Relaxed structures: Y2O3

Hydrostatic pressure was applied to Y2O3. The atoms and the lattice relaxed at each pressure.

Y2O3 (P-3m1), at 2.5 GPa, relaxed in PBE (VASP):
{"group": "P-3m1", "cell": {"a": 3.655, "c": 5.84}, "sites": [["O", "1a", 0, 0, 0], ["O", "2d", "1/3", "2/3", 0.6468], ["Y", "2d", "1/3", "2/3", 0.2489]]}

Y2O3 (P-3m1), at 5 GPa, relaxed in PBE (VASP):
{"group": "P-3m1", "cell": {"a": 3.642, "c": 5.786}, "sites": [["O", "1a", 0, 0, 0], ["O", "2d", "1/3", "2/3", 0.6471], ["Y", "2d", "1/3", "2/3", 0.248]]}

Y2O3 (P-3m1), at 10 GPa, relaxed in PBE (VASP):
{"group": "P-3m1", "cell": {"a": 3.618, "c": 5.685}, "sites": [["O", "1a", 0, 0, 0], ["O", "2d", "1/3", "2/3", 0.648], ["Y", "2d", "1/3", "2/3", 0.2463]]}
